Computed properties of MnFe4PtNi4 (P4mm)

The starting structure is that of NiFe (P4/mmm), with 1/5 of the Fe replaced by Mn and 1/5 of the Ni replaced by Pt in one ordered arrangement.

The geometry is from PBEsol (420 eV cutoff) under symmetry constraints. Single-point runs followed with the hybrid HSE06. Values from the machine-learned potential SevenNet-l3i5 follow a separate relaxation.

Computing times, on virtual CPUs of a shared AMD EPYC server
Method | k-points | One run
PBEsol | 13×13×2 | 2.9 min on 1 CPU
r2SCAN | 13×13×2 | 2.9 min on 1 CPU
HSE06 | 12×12×2 | 83 s on 16 CPUs
SevenNet-l3i5 | n/a | under 1 s on 1 CPU
PBEsol+DMFT (w2dynamics) | 14×14×2 | not given
One run is the wall time to compute the 10-atom cell from scratch, at fixed geometry with those k-points, plus any analysis of its bands, orbitals and charges, which differs between methods. DMFT's k-points and times are for primitive cells, which can have fewer atoms, and one run covers its bands and all the iterations of its loop.

The formation energy's elemental references include antiferromagnetic fcc Mn. HSE06 tends to make a metal's bands too wide and its moments too large, so a GGA is often nearer to measurement. The density of states is a broadened average over interpolated bands, and can be 20% or more from the value at the Fermi level itself. Bulk MnFe4PtNi4 was computed with parallel spins. At its relaxed geometry under PBEsol, the lower of two antiparallel starts ends within 15 meV per magnetic atom, so the true order is left open.

The crystal is tetragonal (P4mm). Its primitive cell in POSCAR format:
MnFe4PtNi4
1.0
2.5359 0 0
0 2.5359 0
0 0 17.6342
Mn Fe Ni Pt
1 4 4 1
Direct
0 0 0.0099
0 0 0.205
0 0 0.3998
0 0 0.5948
0 0 0.7895
0.5 0.5 0.1068
0.5 0.5 0.3024
0.5 0.5 0.4972
0.5 0.5 0.6923
0.5 0.5 0.9022

Formation energy (eV/atom): PBEsol gives −0.033, SevenNet-l3i5 gives −0.083
Spin moment per atom (μB): PBEsol gives 1.47, HSE06 gives 1.91
Volume per atom (Å³): PBEsol gives 11.34, SevenNet-l3i5 gives 11.83
Bulk modulus (GPa): PBEsol gives 202, SevenNet-l3i5 gives 251
Density of states at E_F (states/eV per atom): PBEsol gives 0.83, HSE06 gives 0.43

It has no band gap in PBEsol, and the states at the Fermi level are mainly Fe d, Ni d and Mn d. It has none in HSE06 either. Dynamical mean-field theory (PBEsol+DMFT in w2dynamics; U = 6.6 eV and J = 0.82 eV on Fe d; U = 6 eV and J = 0.76 eV on Mn d; U = 8.5 eV and J = 0.93 eV on Ni d) describes the paramagnet at 600 K. Such results depend on U and J. The paramagnet is a bad metal, in which d electrons of Mn and Fe scatter too strongly to form quasiparticles, so it has no mass enhancement. It has unscreened d moments of up to 2.9 μB.

At 0 K, PBEsol finds no imaginary vibration at the zone centre.